Relaxed structures: Zn2STe

Biaxial strain was applied to Zn2STe in the (11-20) plane. Positive strain is tensile. The atoms and the rest of the lattice relaxed, so that the only stress is the imposed one.

Zn2STe (P3m1), relaxed in PBE+D3(BJ) (GPAW):
{"group": "P3m1", "cell": {"a": 4.044, "c": 6.664}, "sites": [["S", "1b", "1/3", "2/3", 0.3772], ["Te", "1c", "2/3", "1/3", 0.8693], ["Zn", "1b", "1/3", "2/3", 0.0286], ["Zn", "1c", "2/3", "1/3", 0.4749]]}

Zn2STe (P3m1), relaxed in r2SCAN (GPAW):
{"group": "P3m1", "cell": {"a": 4.055, "c": 6.666}, "sites": [["S", "1b", "1/3", "2/3", 0.3761], ["Te", "1c", "2/3", "1/3", 0.8707], ["Zn", "1b", "1/3", "2/3", 0.0278], ["Zn", "1c", "2/3", "1/3", 0.4754]]}

Zn2STe (P3m1), relaxed in LDA (CP2K):
{"group": "P3m1", "cell": {"a": 4.004, "c": 6.595}, "sites": [["S", "1b", "1/3", "2/3", 0.377], ["Te", "1c", "2/3", "1/3", 0.8697], ["Zn", "1b", "1/3", "2/3", 0.0292], ["Zn", "1c", "2/3", "1/3", 0.4741]]}

Zn2STe (P3m1), -0.75% biaxial strain in the (11-20) plane, relaxed in PBEsol (VASP):
{"group": "Cm", "cell": {"a": 6.942, "b": 4.064, "c": 6.596, "beta": 90.0}, "sites": [["S", "2a", 0.3314, 0, 0.3779], ["Te", "2a", 0.1692, 0.5, 0.8701], ["Zn", "2a", 0.1658, 0.5, 0.4735], ["Zn", "2a", 0.3337, 0, 0.0285]]}

Zn2STe (P3m1), -0.75% biaxial strain in the (11-20) plane, relaxed in PBE+D3(BJ) (GPAW):
{"group": "Cm", "cell": {"a": 6.952, "b": 4.07, "c": 6.614, "beta": 90.0}, "sites": [["S", "2a", 0.3312, 0, 0.3781], ["Te", "2a", 0.1694, 0.5, 0.8696], ["Zn", "2a", 0.1656, 0.5, 0.474], ["Zn", "2a", 0.3338, 0, 0.0282]]}

Zn2STe (P3m1), -0.75% biaxial strain in the (11-20) plane, relaxed in LDA (CP2K):
{"group": "Cm", "cell": {"a": 6.884, "b": 4.029, "c": 6.545, "beta": 90.0}, "sites": [["S", "2a", 0.3313, 0, 0.378], ["Te", "2a", 0.1693, 0.5, 0.87], ["Zn", "2a", 0.1656, 0.5, 0.4733], ["Zn", "2a", 0.3338, 0, 0.0288]]}

Zn2STe (P3m1), -1.5% biaxial strain in the (11-20) plane, relaxed in PBEsol (VASP):
{"group": "Cm", "cell": {"a": 6.889, "b": 4.091, "c": 6.546, "beta": 90.0}, "sites": [["S", "2a", 0.3289, 0, 0.3789], ["Te", "2a", 0.1722, 0.5, 0.8704], ["Zn", "2a", 0.1644, 0.5, 0.4726], ["Zn", "2a", 0.3344, 0, 0.0281]]}

Zn2STe (P3m1), -1.5% biaxial strain in the (11-20) plane, relaxed in PBE+D3(BJ) (GPAW):
{"group": "Cm", "cell": {"a": 6.9, "b": 4.098, "c": 6.564, "beta": 90.0}, "sites": [["S", "2a", 0.3285, 0, 0.3791], ["Te", "2a", 0.1726, 0.5, 0.87], ["Zn", "2a", 0.1642, 0.5, 0.473], ["Zn", "2a", 0.3347, 0, 0.0278]]}

Zn2STe (P3m1), -1.5% biaxial strain in the (11-20) plane, relaxed in LDA (CP2K):
{"group": "Cm", "cell": {"a": 6.832, "b": 4.057, "c": 6.496, "beta": 90.0}, "sites": [["S", "2a", 0.3288, 0, 0.3789], ["Te", "2a", 0.1724, 0.5, 0.8703], ["Zn", "2a", 0.1643, 0.5, 0.4724], ["Zn", "2a", 0.3346, 0, 0.0283]]}

Zn2STe (P3m1), -2.25% biaxial strain in the (11-20) plane, relaxed in PBEsol (VASP):
{"group": "Cm", "cell": {"a": 6.837, "b": 4.122, "c": 6.496, "beta": 90.0}, "sites": [["S", "2a", 0.3257, 0, 0.38], ["Te", "2a", 0.1761, 0.5, 0.8708], ["Zn", "2a", 0.1624, 0.5, 0.4716], ["Zn", "2a", 0.3358, 0, 0.0276]]}

Zn2STe (P3m1), -2.25% biaxial strain in the (11-20) plane, relaxed in PBE+D3(BJ) (GPAW):
{"group": "Cm", "cell": {"a": 6.847, "b": 4.128, "c": 6.514, "beta": 90.0}, "sites": [["S", "2a", 0.325, 0, 0.3802], ["Te", "2a", 0.1767, 0.5, 0.8704], ["Zn", "2a", 0.1621, 0.5, 0.472], ["Zn", "2a", 0.3362, 0, 0.0274]]}

Zn2STe (P3m1), -2.25% biaxial strain in the (11-20) plane, relaxed in r2SCAN (GPAW):
{"group": "Cm", "cell": {"a": 6.866, "b": 4.134, "c": 6.517, "beta": 90.0}, "sites": [["S", "2a", 0.3268, 0, 0.3789], ["Te", "2a", 0.1751, 0.5, 0.8717], ["Zn", "2a", 0.163, 0.5, 0.4729], ["Zn", "2a", 0.3351, 0, 0.0265]]}

Zn2STe (P3m1), -2.25% biaxial strain in the (11-20) plane, relaxed in LDA (CP2K):
{"group": "Cm", "cell": {"a": 6.78, "b": 4.086, "c": 6.446, "beta": 90.0}, "sites": [["S", "2a", 0.3256, 0, 0.38], ["Te", "2a", 0.1761, 0.5, 0.8707], ["Zn", "2a", 0.1624, 0.5, 0.4714], ["Zn", "2a", 0.3358, 0, 0.0279]]}

Zn2STe (P3m1), -2.25% biaxial strain in the (11-20) plane, other dimensions held, relaxed in PBEsol (VASP):
{"group": "Cm", "cell": {"a": 6.837, "b": 4.038, "c": 6.496, "beta": 90.0}, "sites": [["S", "2a", 0.3294, 0, 0.3798], ["Te", "2a", 0.1714, 0.5, 0.8694], ["Zn", "2a", 0.1649, 0.5, 0.4719], ["Zn", "2a", 0.3343, 0, 0.0289]]}

Zn2STe (P3m1), -2.25% biaxial strain in the (11-20) plane, other dimensions held, relaxed in PBE+D3(BJ) (GPAW):
{"group": "Cm", "cell": {"a": 6.847, "b": 4.044, "c": 6.514, "beta": 90.0}, "sites": [["S", "2a", 0.3288, 0, 0.3799], ["Te", "2a", 0.172, 0.5, 0.869], ["Zn", "2a", 0.1643, 0.5, 0.4723], ["Zn", "2a", 0.3349, 0, 0.0287]]}

Zn2STe (P3m1), -2.25% biaxial strain in the (11-20) plane, other dimensions held, relaxed in LDA (CP2K):
{"group": "Cm", "cell": {"a": 6.78, "b": 4.004, "c": 6.446, "beta": 90.0}, "sites": [["S", "2a", 0.329, 0, 0.3797], ["Te", "2a", 0.1718, 0.5, 0.8693], ["Zn", "2a", 0.1644, 0.5, 0.4717], ["Zn", "2a", 0.3348, 0, 0.0292]]}
